Relaxed structures: Os

One point defect at a time was put into pure Os: Os vacancy; H interstitial. The perfect cell has 36 atoms. Its lattice was held, and the atoms relaxed.

A neutral Os vacancy in Os (P63/mmc), 36-atom cell, relaxed in r2SCAN:
{"group": "P-6m2", "cell": {"a": 8.21, "c": 8.639}, "sites": [["Os", "1b", 0, 0, 0.5], ["Os", "1c", "1/3", "2/3", 0], ["Os", "1d", "1/3", "2/3", 0.5], ["Os", "1e", "2/3", "1/3", 0], ["Os", "1f", "2/3", "1/3", 0.5], ["Os", "6l", 0.0003, 0.3351, 0], ["Os", "6m", 0.0016, 0.3334, 0.5], ["Os", "6n", 0.1093, 0.2187, 0.25], ["Os", "6n", 0.1113, 0.5557, 0.2502], ["Os", "6n", 0.4431, 0.2215, 0.2504]]}

A neutral Os vacancy in Os (P63/mmc), 36-atom cell, relaxed in PBE:
{"group": "P-6m2", "cell": {"a": 8.259, "c": 8.694}, "sites": [["Os", "1b", 0, 0, 0.5], ["Os", "1c", "1/3", "2/3", 0], ["Os", "1d", "1/3", "2/3", 0.5], ["Os", "1e", "2/3", "1/3", 0], ["Os", "1f", "2/3", "1/3", 0.5], ["Os", "6l", 0.0003, 0.335, 0], ["Os", "6m", 0.0015, 0.3334, 0.5], ["Os", "6n", 0.1094, 0.2187, 0.25], ["Os", "6n", 0.1113, 0.5556, 0.2502], ["Os", "6n", 0.443, 0.2215, 0.2504]]}

A neutral H interstitial in Os (P63/mmc), 36-atom cell, relaxed in r2SCAN:
{"group": "P-3m1", "cell": {"a": 8.21, "c": 8.639}, "sites": [["H", "1a", 0, 0, 0], ["Os", "6i", 0.1114, 0.5557, 0.8751], ["Os", "6i", 0.1114, 0.5557, 0.3754], ["Os", "6i", 0.1114, 0.2228, 0.3753], ["Os", "6i", 0.1132, 0.2265, 0.8725], ["Os", "6i", 0.2224, 0.4447, 0.6245], ["Os", "6i", 0.2226, 0.4453, 0.1254]]}

A neutral H interstitial in Os (P63/mmc), 36-atom cell, relaxed in PBE:
{"group": "P-3m1", "cell": {"a": 8.259, "c": 8.694}, "sites": [["H", "1a", 0, 0, 0], ["Os", "6i", 0.1113, 0.5557, 0.8751], ["Os", "6i", 0.1114, 0.5557, 0.3754], ["Os", "6i", 0.1114, 0.2227, 0.3753], ["Os", "6i", 0.1133, 0.2266, 0.8725], ["Os", "6i", 0.2224, 0.4447, 0.6245], ["Os", "6i", 0.2226, 0.4453, 0.1254]]}
